Relaxed structures: Ti4N

In Ti4N, every Ti atom was replaced by V, Zr or Hf. Each began in the structure of Ti4N, and the atoms and the lattice relaxed within its symmetry.

Ti4N (Cmmm), relaxed in MS-PBEl (VASP):
{"group": "Cmmm", "cell": {"a": 6.966, "b": 6.983, "c": 3.025}, "sites": [["N", "2c", 0, 0.5, 0.5], ["Ti", "4h", 0.2026, 0, 0.5], ["Ti", "4i", 0, 0.2944, 0]]}

V4N (Cmmm), relaxed in PBEsol (our DFT code) (doubtful: it relaxed to a cell whose proportions differ from the given one's by over 8%):
{"group": "Cmmm", "cell": {"a": 5.946, "b": 6.651, "c": 2.901}, "sites": [["N", "2c", 0, 0.5, 0.5], ["V", "4g", 0.2391, 0.5, 0], ["V", "4j", 0, 0.2177, 0.5]]}

V4N (Cmmm), relaxed in r2SCAN+rVV10 (our DFT code):
{"group": "Cmmm", "cell": {"a": 6.007, "b": 6.65, "c": 2.91}, "sites": [["N", "2c", 0, 0.5, 0.5], ["V", "4g", 0.2398, 0.5, 0], ["V", "4j", 0, 0.2175, 0.5]]}

V4N (Cmmm), relaxed in MS-PBEl (VASP):
{"group": "Cmmm", "cell": {"a": 6.046, "b": 6.68, "c": 2.923}, "sites": [["N", "2c", 0, 0.5, 0.5], ["V", "4g", 0.2398, 0.5, 0], ["V", "4j", 0, 0.2161, 0.5]]}

Zr4N (Cmmm), unstable to distortion according to a learned potential, relaxed in PBEsol (our DFT code):
{"group": "Cmmm", "cell": {"a": 7.547, "b": 7.666, "c": 3.272}, "sites": [["N", "2c", 0, 0.5, 0.5], ["Zr", "4h", 0.2064, 0, 0.5], ["Zr", "4i", 0, 0.3001, 0]]}

Zr4N (Cmmm), unstable to distortion according to a learned potential, relaxed in r2SCAN+rVV10 (our DFT code):
{"group": "Cmmm", "cell": {"a": 7.568, "b": 7.767, "c": 3.308}, "sites": [["N", "2c", 0, 0.5, 0.5], ["Zr", "4h", 0.2044, 0, 0.5], ["Zr", "4i", 0, 0.3017, 0]]}

Zr4N (Cmmm), unstable to distortion according to a learned potential, relaxed in MS-PBEl (VASP):
{"group": "Cmmm", "cell": {"a": 7.615, "b": 7.763, "c": 3.312}, "sites": [["N", "2c", 0, 0.5, 0.5], ["Zr", "4h", 0.2054, 0, 0.5], ["Zr", "4i", 0, 0.3011, 0]]}

Hf4N (Cmmm), unstable to distortion according to a learned potential, relaxed in r2SCAN+rVV10 (our DFT code):
{"group": "Cmmm", "cell": {"a": 7.455, "b": 7.577, "c": 3.251}, "sites": [["Hf", "4h", 0.2027, 0, 0.5], ["Hf", "4i", 0, 0.2979, 0], ["N", "2c", 0, 0.5, 0.5]]}

Hf4N (Cmmm), unstable to distortion according to a learned potential, relaxed in MS-PBEl (VASP):
{"group": "Cmmm", "cell": {"a": 7.469, "b": 7.571, "c": 3.243}, "sites": [["Hf", "4h", 0.2032, 0, 0.5], ["Hf", "4i", 0, 0.298, 0], ["N", "2c", 0, 0.5, 0.5]]}

Hf4N (Cmmm), held on the lattice of Ti4N, relaxed in r2SCAN (our DFT code):
{"group": "Cmmm", "cell": {"a": 6.927, "b": 6.974, "c": 3.017}, "sites": [["Hf", "4h", 0.2019, 0, 0.5], ["Hf", "4i", 0, 0.2871, 0], ["N", "2c", 0, 0.5, 0.5]]}

Hf4N (Cmmm), held on the lattice of Ti4N, relaxed in PBEsol (our DFT code):
{"group": "Cmmm", "cell": {"a": 6.89, "b": 6.894, "c": 2.993}, "sites": [["Hf", "4g", 0.2148, 0.5, 0], ["Hf", "4j", 0, 0.2032, 0.5], ["N", "2c", 0, 0.5, 0.5]]}

Hf4N (Cmmm), held on the lattice of Ti4N, relaxed in r2SCAN+rVV10 (our DFT code):
{"group": "Cmmm", "cell": {"a": 6.914, "b": 6.952, "c": 3.012}, "sites": [["Hf", "4h", 0.202, 0, 0.5], ["Hf", "4i", 0, 0.2867, 0], ["N", "2c", 0, 0.5, 0.5]]}

Hf4N (Cmmm), held on the lattice of Ti4N, relaxed in MS-PBEl (VASP):
{"group": "Cmmm", "cell": {"a": 6.966, "b": 6.983, "c": 3.025}, "sites": [["Hf", "4h", 0.2029, 0, 0.5], ["Hf", "4i", 0, 0.2868, 0], ["N", "2c", 0, 0.5, 0.5]]}
